Computed properties of Tl2SnH5F (I4mm)

This crystal was built from Rb2SiH5F (I4mm) by replacing Si by Sn, then replacing Rb by Tl.

We optimised the atoms and lattice with plane-wave r2SCAN in VASP, keeping the symmetry. We then ran the hybrid HSE06 (VASP) on the result. For comparison we relaxed it with PBEsol (VASP).

Computing times, on virtual CPUs of a shared Intel Xeon server
Method | k-points | One run
r2SCAN (VASP) | 7×7×7 | not given
PBEsol (VASP) | 7×7×7 | not given
SCAN (GPAW) | 7×7×7 | 8.2 min on 2 CPUs
SOGGA11-X (VASP) | 4×4×4 | not given
HSE06 (VASP) | 4×4×4 | not given
HSE06+BSE (VASP) | 7×7×7 | not given
One run is the wall time to compute the 9-atom cell from scratch, at fixed geometry with those k-points, plus any analysis of its bands, orbitals and charges, which differs between methods. The time of a method with +BSE in its name includes its semilocal bands and screening, but not the run whose gap it borrows.

A machine-learned potential finds that this structure, once disturbed, distorts and gains at least 13 meV per atom. Spin-orbit coupling is left out of the properties listed below, though the crystal holds Tl. Optical values are for the mean permittivity over polarisations, from direct transitions, broadened by 0.1 eV or more, and lack excitons, local fields and phonons. They have a k-mesh of their own (12×12×12), which can leave them a few per cent off. For HSE06 they come from the transitions of r2SCAN, all moved by the difference between the direct gaps, which can jump by a few tenths of an eV where that gap changes its k-point or its bands. The onset of absorption is not the band gap. In tests on known crystals, it was typically 23% too low in PBEsol and 8% too low in r2SCAN, but 9% too high with the hybrid HSE06.

The crystal is tetragonal (I4mm). Its primitive cell in fractional coordinates:
a, b, c = 6.005, 6.005, 6.005 Å; α, β, γ = 122.81°, 122.81°, 85.2°
H 0.0277 0.0277 0
H 0.4823 0.4823 0.4505
H 0.4823 0.0318 0
H 0.0318 0.0318 0.5495
H 0.0318 0.4823 0
F 0.4812 0.4812 0
Sn 0.2338 0.2338 0
Tl 0.4697 0.9697 0.5
Tl 0.9697 0.4697 0.5

Property | r2SCAN | HSE06 | PBEsol
Band gap (eV) | 1.98 | 2.44 | 1.32
Formation energy (eV/atom) | −0.129 | n/a | −0.090
Volume per atom (Å³) | 16.23 | n/a | 15.31
Onset of strong absorption (10 per μm), in eV | 3.41 | 3.85 | 2.86

In r2SCAN the valence edge is mainly H s; the conduction edge is mainly Tl p. SOGGA11-X typically makes a semiconductor's gap 1.6 eV too wide. The hybrid SOGGA11-X in the program VASP disagrees on the band gap, giving 4.16 eV. The machine-learned potential SevenNet-0 disagrees on the volume per atom, giving 17.63 Å³.

At 0 K, the machine-learned potential SevenNet-0 finds it unstable, with imaginary vibration at the zone centre (down to 303i cm⁻¹).